Relaxed structures: HfTiGeSi3

In HfTiGeSi3, every Hf atom was replaced by V, Zr, Nb or Ta. Each began in the structure of HfTiGeSi3, and the atoms and the lattice relaxed within its symmetry.

VTiGeSi3 (C2), relaxed in PBE (VASP):
{"group": "C2", "cell": {"a": 4.758, "b": 8.24, "c": 4.884, "beta": 119.12}, "sites": [["Ge", "2b", 0, 0.5865, 0.5], ["Si", "2a", 0, 0.1662, 0], ["Si", "2a", 0, 0.8386, 0], ["Si", "2b", 0, 0.9107, 0.5], ["Ti", "2b", 0, 0.2503, 0.5], ["V", "2a", 0, 0.4978, 0]]}

NbTiGeSi3 (C2), relaxed in PBE (VASP):
{"group": "C2", "cell": {"a": 4.871, "b": 8.428, "c": 4.988, "beta": 119.15}, "sites": [["Ge", "2b", 0, 0.9079, 0.5], ["Nb", "2a", 0, 0.5018, 0], ["Si", "2a", 0, 0.1604, 0], ["Si", "2a", 0, 0.8364, 0], ["Si", "2b", 0, 0.5942, 0.5], ["Ti", "2b", 0, 0.2492, 0.5]]}

TaTiGeSi3 (C2), held on the lattice of HfTiGeSi3, relaxed in PBE (VASP):
{"group": "C2", "cell": {"a": 4.989, "b": 8.555, "c": 5.071, "beta": 119.41}, "sites": [["Ge", "2b", 0, 0.5933, 0.5], ["Si", "2a", 0, 0.1628, 0], ["Si", "2a", 0, 0.84, 0], ["Si", "2b", 0, 0.9053, 0.5], ["Ta", "2a", 0, 0.4975, 0], ["Ti", "2b", 0, 0.2511, 0.5]]}
